Relaxed structures: BaBPO5

In BaBPO5, one O atom in 15 (next to 1 B and 1 P) was replaced by N, F or S. All runs used one cell of 24 atoms, in which the atoms and the lattice relaxed.

BaBPO5 (P3121), relaxed in HSE06 (VASP):
{"group": "P3_121", "cell": {"a": 7.134, "c": 6.991}, "sites": [["B", "3a", 0, 0.9066, "2/3"], ["Ba", "3a", 0, 0.3931, "2/3"], ["O", "3b", 0, 0.9599, "1/6"], ["O", "6c", 0.1381, 0.3208, 0.037], ["O", "6c", 0.1424, 0.569, 0.2988], ["P", "3b", 0, 0.3883, "1/6"]]}

BaBPO5 (P3121), relaxed in PBEsol (Quantum ESPRESSO):
{"group": "P3_121", "cell": {"a": 7.127, "c": 6.983}, "sites": [["B", "3b", 0, 0.9057, "1/6"], ["Ba", "3b", 0, 0.3921, "1/6"], ["O", "3a", 0, 0.9593, "2/3"], ["O", "6c", 0.1412, 0.3236, 0.5363], ["O", "6c", 0.1427, 0.5721, 0.802], ["P", "3a", 0, 0.3907, "2/3"]]}

BaBPO5 (P3121), relaxed in r2SCAN (VASP):
{"group": "P3_121", "cell": {"a": 7.125, "c": 6.999}, "sites": [["B", "3a", 0, 0.9066, "2/3"], ["Ba", "3a", 0, 0.394, "2/3"], ["O", "3b", 0, 0.9593, "1/6"], ["O", "6c", 0.1394, 0.3224, 0.0375], ["O", "6c", 0.1426, 0.5706, 0.2995], ["P", "3b", 0, 0.3897, "1/6"]]}

BaBPO5 (P3121), relaxed in vdW-DF3-opt1 (Quantum ESPRESSO):
{"group": "P3_121", "cell": {"a": 7.104, "c": 6.984}, "sites": [["B", "3b", 0, 0.0943, "1/6"], ["Ba", "3b", 0, 0.6065, "1/6"], ["O", "3a", 0, 0.0417, "2/3"], ["O", "6c", 0.1422, 0.8173, 0.7964], ["O", "6c", 0.1429, 0.5694, 0.5308], ["P", "3a", 0, 0.6078, "2/3"]]}

N substituting for O (next to 1 B and 1 P) in BaBPO5 (P3121), 1 in 15, spin-polarized, relaxed in HSE06 (VASP):
24
Lattice="0.0314 0.0356 -7.0185 3.5887 -6.2107 0.0155 -7.148 0.0171 0.0319" pbc="T T T"
B -3.193 -5.58 -6.969
N -3.696 -4.133 -6.759
O 1.057 -3.597 -6.753
P 2.197 -3.78 -5.797
O -6.971 -0.187 -5.8
O 1.971 -5.046 -4.869
O -4.634 -2.627 -4.843
B 2.95 -6.183 -4.651
Ba -0.727 -6.171 -4.636
O -1.006 -3.502 -4.452
O -1.606 -1.109 -4.431
P -1.366 -2.382 -3.526
O -3.391 -5.932 -3.447
O -2.523 -2.61 -2.605
O -0.137 -1.979 -2.616
Ba -4.958 -3.72 -2.313
B -6.792 -0.558 -2.306
O -0.011 -5.294 -2.054
O -5.332 -0.839 -2.041
O -0.275 -0.025 -1.162
P -0.768 -6.19 -1.122
O -1.74 -5.366 -0.192
O -3.552 -0.857 -0.231
Ba -1.394 -2.421 -0.034

N substituting for O (next to 1 B and 1 P) in BaBPO5 (P3121), 1 in 15, spin-polarized, relaxed in PBEsol (Quantum ESPRESSO):
24
Lattice="0.0287 0.0393 -7.0071 3.5875 -6.2123 0.02 -7.1326 0.0245 0.0293" pbc="T T T"
B -3.186 -5.561 -6.952
N -3.701 -4.128 -6.778
O 1.024 -3.577 -6.735
P 2.204 -3.774 -5.798
O -6.949 -0.172 -5.782
O 1.952 -5.041 -4.843
O -4.602 -2.599 -4.836
Ba -0.723 -6.158 -4.632
B 2.941 -6.175 -4.631
O -1.021 -3.517 -4.467
O -1.624 -1.102 -4.428
P -1.372 -2.391 -3.522
O -3.38 -5.916 -3.426
O -2.529 -2.615 -2.575
O -0.117 -1.999 -2.614
Ba -4.939 -3.713 -2.307
B -6.771 -0.561 -2.304
O 0.019 -5.278 -2.072
O -5.303 -0.847 -2.051
P -0.74 -6.177 -1.12
O -0.277 -0.057 -1.148
O -1.721 -5.339 -0.187
O -3.518 -0.842 -0.211
Ba -1.411 -2.432 -0.026

N substituting for O (next to 1 B and 1 P) in BaBPO5 (P3121), 1 in 15, spin-polarized, relaxed in r2SCAN (VASP):
24
Lattice="0.0319 0.0407 -7.0266 3.5818 -6.2027 0.0197 -7.133 0.0177 0.0326" pbc="T T T"
B -3.189 -5.562 -6.971
N -3.696 -4.119 -6.765
O 1.039 -3.588 -6.754
P 2.191 -3.768 -5.803
O -6.954 -0.185 -5.805
O 1.958 -5.033 -4.868
O -4.625 -2.608 -4.849
B 2.946 -6.172 -4.65
Ba -0.713 -6.158 -4.638
O -1.009 -3.506 -4.46
O -1.612 -1.107 -4.432
P -1.368 -2.385 -3.529
O -3.378 -5.918 -3.444
O -2.526 -2.61 -2.602
O -0.13 -1.986 -2.623
Ba -4.952 -3.706 -2.311
B -6.775 -0.556 -2.308
O -0.001 -5.275 -2.057
O -5.31 -0.843 -2.039
O -0.278 -0.03 -1.163
P -0.753 -6.175 -1.118
O -1.728 -5.348 -0.189
O -3.527 -0.85 -0.228
Ba -1.395 -2.428 -0.031

F substituting for O (next to 1 B and 1 P) in BaBPO5 (P3121), 1 in 15, spin-polarized, relaxed in HSE06 (VASP):
24
Lattice="0.1506 -0.1911 -7.0641 3.5809 -6.2301 -0.2475 -7.1631 -0.0028 0.1559" pbc="T T T"
O 1.361 -3.664 -6.994
F -3.453 -3.628 -6.016
O 0.186 -0.353 -6.018
P -4.973 -3.745 -5.606
O 2.127 -5.142 -5.094
Ba -0.675 -6.357 -4.84
B -0.521 -0.137 -4.791
O -0.929 -3.661 -4.635
O -5.132 -2.682 -4.584
O -1.517 -1.246 -4.543
O -3.226 -6.222 -3.752
P -1.281 -2.557 -3.683
O -2.464 -2.781 -2.784
O -0.055 -2.205 -2.754
B 0.459 -0.822 -2.492
Ba 2.256 -3.984 -2.375
O -0.001 -5.448 -2.262
O -5.258 -1.043 -1.983
O -0.238 -0.302 -1.337
P -4.371 -0.091 -1.086
O -1.827 -5.458 -0.501
B -3.297 -5.789 -0.32
Ba -1.35 -2.45 -0.156
O -3.57 -0.895 -0.106

F substituting for O (next to 1 B and 1 P) in BaBPO5 (P3121), 1 in 15, spin-polarized, relaxed in PBEsol (Quantum ESPRESSO):
24
Lattice="0.1495 -0.167 -7.0583 3.5455 -6.1952 -0.2273 -7.1343 -0.0274 0.156" pbc="T T T"
O 1.348 -3.604 -7.018
F -3.416 -3.603 -5.96
O 0.195 -0.342 -6.007
P -4.974 -3.72 -5.6
O 2.069 -5.107 -5.077
B -0.528 -0.127 -4.785
O -0.915 -3.67 -4.644
O -5.16 -2.649 -4.567
Ba -4.234 -0.138 -4.589
O -1.532 -1.24 -4.547
O -3.243 -6.192 -3.72
P -1.285 -2.563 -3.678
O -2.48 -2.795 -2.772
O -0.053 -2.205 -2.731
B 0.455 -0.811 -2.483
Ba 2.244 -3.963 -2.382
O -0.01 -5.402 -2.258
O -5.229 -1.065 -1.979
O -0.25 -0.286 -1.327
P -4.341 -0.088 -1.081
O -1.849 -5.402 -0.472
B -3.307 -5.772 -0.287
Ba -1.348 -2.457 -0.155
O -3.533 -0.888 -0.08

F substituting for O (next to 1 B and 1 P) in BaBPO5 (P3121), 1 in 15, spin-polarized, relaxed in r2SCAN (VASP):
24
Lattice="0.1596 -0.1674 -7.0768 3.549 -6.1876 -0.2334 -7.134 -0.0234 0.1665" pbc="T T T"
O 1.371 -3.602 -7.023
F -3.425 -3.595 -5.954
O 0.208 -0.328 -6.019
P 2.164 -3.686 -5.765
O 2.081 -5.092 -5.102
B -0.513 -0.123 -4.799
O -0.907 -3.661 -4.643
O -5.161 -2.646 -4.578
O -1.51 -1.244 -4.561
Ba -4.211 -0.139 -4.592
O -3.24 -6.175 -3.721
P -1.275 -2.555 -3.694
O -2.471 -2.779 -2.806
O -0.057 -2.198 -2.752
B 0.454 -0.807 -2.489
Ba 2.248 -3.945 -2.386
O -0.005 -5.399 -2.241
O -5.227 -1.05 -1.974
O -0.243 -0.297 -1.327
P -4.341 -0.092 -1.077
O -1.832 -5.41 -0.475
B -3.308 -5.756 -0.284
Ba -1.352 -2.472 -0.158
O -3.541 -0.901 -0.094

S substituting for O (next to 1 B and 1 P) in BaBPO5 (P3121), 1 in 15, relaxed in HSE06 (VASP):
24
Lattice="0.1656 -0.0691 -7.0353 3.6196 -6.3059 -0.1452 -7.3731 -0.0772 0.1686" pbc="T T T"
O 0.988 -3.908 -6.841
S -3.545 -4.029 -6.746
O 0.265 -0.283 -5.913
P 2.108 -3.88 -5.844
O 2.123 -5.206 -4.985
O -5.215 -2.796 -4.727
B -0.509 -0.059 -4.706
O -1.469 -1.199 -4.498
Ba -4.374 -0.13 -4.54
O -0.877 -3.623 -4.392
P -1.311 -2.464 -3.55
O -3.406 -6.251 -3.548
O -2.539 -2.619 -2.714
O -0.114 -2.036 -2.583
Ba 2.033 -3.914 -2.469
B -6.911 -0.73 -2.212
O -0.142 -5.568 -2.146
O -5.465 -1.059 -1.887
O -0.178 -0.019 -1.238
P -4.481 -0.152 -1.03
O -1.85 -5.667 -0.23
Ba -1.279 -2.273 -0.051
O -3.619 -0.942 -0.101
B -3.318 -5.862 -0.037

S substituting for O (next to 1 B and 1 P) in BaBPO5 (P3121), 1 in 15, relaxed in PBEsol (Quantum ESPRESSO):
24
Lattice="0.1422 -0.0458 -7.0312 3.6181 -6.2727 -0.1126 -7.3307 -0.0546 0.1451" pbc="T T T"
O 0.95 -3.904 -6.844
S -3.526 -3.936 -6.709
P 2.057 -3.832 -5.813
O -7.082 -0.316 -5.76
O 2.081 -5.163 -4.928
O -5.259 -2.704 -4.719
B -0.531 -0.045 -4.696
Ba -4.357 -0.088 -4.568
O -1.502 -1.187 -4.495
O -0.889 -3.627 -4.42
O -3.378 -6.176 -3.532
P -1.325 -2.471 -3.548
O -2.558 -2.644 -2.691
O -0.111 -2.04 -2.575
Ba 2.095 -3.869 -2.44
O -0.084 -5.497 -2.157
B -6.873 -0.7 -2.233
O -5.421 -1.037 -1.914
O 3.433 -6.279 -1.346
P -4.427 -0.112 -1.054
O -1.806 -5.571 -0.218
Ba -1.246 -2.262 -0.052
O -3.567 -0.91 -0.104
B -3.277 -5.792 -0.023

S substituting for O (next to 1 B and 1 P) in BaBPO5 (P3121), 1 in 15, relaxed in r2SCAN (VASP):
24
Lattice="0.1569 -0.0274 -7.0486 3.613 -6.2629 -0.1042 -7.3373 -0.0648 0.1609" pbc="T T T"
O 0.965 -3.901 -6.843
S -3.529 -3.919 -6.669
P 2.057 -3.824 -5.814
O -7.073 -0.311 -5.759
O 2.09 -5.147 -4.942
O -5.282 -2.712 -4.717
B -0.513 -0.037 -4.711
Ba -4.328 -0.101 -4.565
O -1.474 -1.187 -4.508
O -0.871 -3.613 -4.405
P -1.311 -2.456 -3.56
O -3.387 -6.165 -3.514
O -2.55 -2.617 -2.726
O -0.117 -2.02 -2.586
Ba 2.09 -3.857 -2.438
B -6.878 -0.694 -2.222
O -0.122 -5.472 -2.13
O -5.426 -1.028 -1.891
O 3.434 -6.257 -1.338
P -4.437 -0.106 -1.044
O -1.815 -5.579 -0.195
Ba -1.249 -2.278 -0.063
O -3.565 -0.898 -0.12
B -3.287 -5.792 0.009

S substituting for O (next to 1 B and 1 P) in BaBPO5 (P3121), 1 in 15, relaxed in vdW-DF3-opt1 (Quantum ESPRESSO):
24
Lattice="0.145 -0.0076 -7.0345 3.6025 -6.2242 -0.0806 -7.2973 -0.054 0.1491" pbc="T T T"
O 0.942 -3.881 -6.843
S -3.501 -3.839 -6.621
P 2.017 -3.775 -5.782
O -7.038 -0.285 -5.758
O 2.053 -5.104 -4.893
O -5.312 -2.643 -4.69
B -0.526 -0.024 -4.698
Ba -4.309 -0.087 -4.572
O -1.493 -1.174 -4.503
O -0.882 -3.613 -4.422
P -1.319 -2.457 -3.553
O -3.362 -6.098 -3.493
O -2.56 -2.625 -2.701
O -0.112 -2.019 -2.576
Ba 2.124 -3.821 -2.41
B -6.84 -0.675 -2.228
O -0.081 -5.414 -2.137
O -5.389 -1.018 -1.899
O 3.415 -6.203 -1.31
P -4.389 -0.081 -1.054
O -1.785 -5.496 -0.18
Ba -1.221 -2.26 -0.066
O -3.519 -0.877 -0.112
B -3.258 -5.729 0.025
